Relaxed structures: CoFeBi2O8

Hydrostatic pressure was applied to CoFeBi2O8. The atoms and the lattice relaxed at each pressure.

CoFeBi2O8 (Cmmm), at 1.5 GPa, spin-polarized, relaxed in r2SCAN (VASP):
{"group": "Cmmm", "cell": {"a": 6.495, "b": 6.511, "c": 6.556}, "sites": [["Bi", "4k", 0, 0, 0.2489], ["Co", "2c", 0, 0.5, 0.5], ["Fe", "2b", 0, 0.5, 0], ["O", "4g", 0.2156, 0, 0], ["O", "4h", 0.2127, 0, 0.5], ["O", "8n", 0, 0.3233, 0.2367]]}

CoFeBi2O8 (Cmmm), at 1.5 GPa, spin-polarized, relaxed in PBEsol (VASP):
{"group": "Cmmm", "cell": {"a": 6.518, "b": 6.553, "c": 6.459}, "sites": [["Bi", "4k", 0, 0, 0.2509], ["Co", "2c", 0, 0.5, 0.5], ["Fe", "2b", 0, 0.5, 0], ["O", "4g", 0.2184, 0, 0], ["O", "4h", 0.2216, 0, 0.5], ["O", "8n", 0, 0.3291, 0.2462]]}

CoFeBi2O8 (Cmmm), at 3 GPa, spin-polarized, relaxed in r2SCAN (VASP):
{"group": "Cmmm", "cell": {"a": 6.476, "b": 6.489, "c": 6.544}, "sites": [["Bi", "4k", 0, 0, 0.249], ["Co", "2c", 0, 0.5, 0.5], ["Fe", "2b", 0, 0.5, 0], ["O", "4g", 0.2154, 0, 0], ["O", "4h", 0.2127, 0, 0.5], ["O", "8n", 0, 0.3233, 0.2368]]}

CoFeBi2O8 (Cmmm), at 3 GPa, spin-polarized, relaxed in PBEsol (VASP) (doubtful):
{"group": "Cmmm", "cell": {"a": 6.527, "b": 6.528, "c": 6.358}, "sites": [["Bi", "4k", 0, 0, 0.2517], ["Co", "2c", 0, 0.5, 0.5], ["Fe", "2b", 0, 0.5, 0], ["O", "4g", 0.2182, 0, 0], ["O", "4h", 0.2188, 0, 0.5], ["O", "8n", 0, 0.3295, 0.2484]]}
